TaNb5As3SbP2 (Cm)

This crystal was modelled from TaNb5As3P3 (Cm; itself made from NbP by substitution) by replacing 33.3% of the P by Sb in an ordered pattern.

How was it computed?
Structure relaxed by PBEsol in the program GPAW. Relaxed separately: the machine-learned potential MACE-MPA-0.

Computing times, on virtual CPUs of a shared server
Method | k-points | One run
PBEsol (GPAW) | 9×9×3 | 5.5 min on 8 CPUs
SCAN (VASP) | 9×9×3 | not given
MACE-MPA-0 | n/a | under 1 s on 1 CPU
One run is the wall time to compute the 12-atom cell from scratch, at fixed geometry with those k-points, plus any analysis of its bands, orbitals and charges, which differs between methods.

The density of states is a broadened average over interpolated bands, and can be 20% or more from the value at the Fermi level itself. The formation energy's elemental references include orthorhombic P.

Where are the atoms?
The crystal is monoclinic (Cm). Its primitive cell in extended XYZ format, in Å:
12
Lattice="0 -3.4084 0 -6.016 1.7042 0.0544 2.9198 0 -10.0483" pbc="T T T"
Sb -0.846 0 -0.28
P 0.065 0 -3.668
P -2.727 -1.704 -4.441
As -3.612 -1.704 -1.122
As 0.972 0 -6.905
As -1.738 -1.704 -7.695
Nb -5.443 0 -1.83
Nb -2.255 0 -2.638
Nb -4.569 0 -4.922
Nb -3.614 0 -8.162
Nb -0.398 0 -9.153
Ta -1.356 0 -5.73

What does the calculation predict?
Property | Method and value
Formation energy (eV/atom) | PBEsol gives −0.747, MACE-MPA-0 gives −0.628
Volume per atom (Å³) | PBEsol gives 17.12, MACE-MPA-0 gives 17.43
Bulk modulus (GPa) | MACE-MPA-0 gives 176
Density of states within 0.4 eV of E_F (states/eV per atom) | PBEsol gives 0.30

It has no band gap in PBEsol, and the states at the Fermi level are mainly Nb d.

What is known of its stability?
At 0 K, MACE-MPA-0 finds no imaginary vibration in a supercell of 24 atoms. Its PBEsol energy of mixing from TaNb5As3P3 and TaNb5As3Sb3 in the Cm structure is +10 meV/atom.